Relaxed structures: Sn2GeC

Hydrostatic pressure was applied to Sn2GeC. The atoms and the lattice relaxed at each pressure.

Sn2GeC (P-4m2), at 2 GPa, relaxed in PBE (VASP):
{"group": "P-4m2", "cell": {"a": 3.927, "c": 5.7}, "sites": [["C", "1c", 0.5, 0.5, 0.5], ["Ge", "1a", 0, 0, 0], ["Sn", "2g", 0, 0.5, 0.707]]}

Sn2GeC (P-4m2), at 4 GPa, relaxed in PBE (VASP):
{"group": "P-4m2", "cell": {"a": 3.894, "c": 5.658}, "sites": [["C", "1c", 0.5, 0.5, 0.5], ["Ge", "1a", 0, 0, 0], ["Sn", "2g", 0, 0.5, 0.7066]]}

Sn2GeC (P-4m2), at 6 GPa, relaxed in PBE (VASP):
{"group": "P-4m2", "cell": {"a": 3.865, "c": 5.62}, "sites": [["C", "1c", 0.5, 0.5, 0.5], ["Ge", "1a", 0, 0, 0], ["Sn", "2g", 0, 0.5, 0.7064]]}
